Trigonal K2Ni3ZrF12 from first principles

The starting structure is that of Cs2Cu3ZrF12 (R-3m), with Cu replaced by Ni, and Cs replaced by K.

VASP relaxed the atoms and the lattice in PBE+U, with PBE PAW potentials (F, K_sv, Ni_pv, Zr_sv), a 520 eV cutoff, Gaussian smearing of 0.05 eV, U = 6.2 eV on Ni d and 4×4×4 k-points along the computed cell's own vectors. r2SCAN was run once at that geometry, with no U, from the same starting spins. The spins are collinear and spin–orbit coupling is left out, so no moment has an orbital part. An atom's moment is the part within a sphere round it, so the atoms' moments needn't add up to the cell's. In a test, such moments on V to Ni lay typically 0.2 to 0.4 μB from measured ordered moments. In a test, a search of spin orders like the one below ended with antiparallel spins for three in four known antiferromagnets, and with parallel ones for seven in eight ferromagnets.

Computing times, on virtual CPUs of a shared server
Method | k-points | Work | Runs | Total CPU time
PBE+U (VASP) | 4×4×4 | 1 cell of 18 atoms, relaxed | 5 | 3.8 h
r2SCAN (VASP) | 4×4×4 | 1 cell of 18 atoms, fixed geometry | 1 | 2.1 h
A total includes any relaxation, mostly from another method's geometry, and further runs for band edges, spin states, other properties or references, whose cells and meshes can differ.

The PBE+U formation energy is against the pure elements, each relaxed by the same method but with no U on Ni. It includes the fitted corrections of Wang et al. (2021) that the Materials Project uses: −0.462 eV for each F and −2.541 eV for each Ni. In a test on known compounds, such values lay typically 0.05 eV per atom from measured enthalpies, and over 0.18 in one case of ten. It doesn't show whether the crystal is stable against other compounds.

The crystal is trigonal (R-3m). Its 18-atom cell in POSCAR format:
K2Ni3ZrF12
1.0
3.6661 2.1166 6.4154
-3.6661 2.1166 6.4154
0 -4.2332 6.4154
F K Ni Zr
12 2 3 1
Direct
0.428 0.428 0.8221
0.8221 0.428 0.428
0.428 0.8221 0.428
0.572 0.1779 0.572
0.572 0.572 0.1779
0.1779 0.572 0.572
0.5835 0.1783 0.1783
0.1783 0.1783 0.5835
0.1783 0.5835 0.1783
0.8217 0.4165 0.8217
0.4165 0.8217 0.8217
0.8217 0.8217 0.4165
0.9125 0.9125 0.9125
0.0875 0.0875 0.0875
0 0.5 0.5
0.5 0 0.5
0.5 0.5 0
0.5 0.5 0.5

Spin moments in μB, in the same order of atoms:
PBE+U: −0.02 0.02 0.02 0.02 −0.02 0.02 0.00 0.04 0.00 0.00 0.00 0.04 0.00 0.00 1.84 1.84 −1.84 0.00
r2SCAN: −0.02 0.02 0.02 0.02 −0.02 0.02 0.00 0.07 0.00 0.00 0.00 0.07 0.00 0.00 1.76 1.76 −1.75 0.00

Net spin moment of the 18-atom cell: PBE+U gives 2.00 μB, r2SCAN gives 2.00 μB
Formation energy: PBE+U gives −2.981 eV/atom
Volume: PBE+U gives 16.59 Å³ per atom

In PBE+U the state given has antiparallel spins that don't cancel, and a gap at the computed k-points. Its spins started with sizes of 3 μB on Ni. The crystal was first relaxed from a start with parallel spins, and one other pattern of signs was then tried at that geometry. That lay 6 meV per atom of Ni below the first state, so it was relaxed in its turn and is the one given. The first had parallel spins, with a net moment of 6.00 μB for this cell. So small a difference leaves the true order open. The relaxation kept the symmetry of the atoms and their starting spins. Any distortions of under 0.02 Å were then averaged out.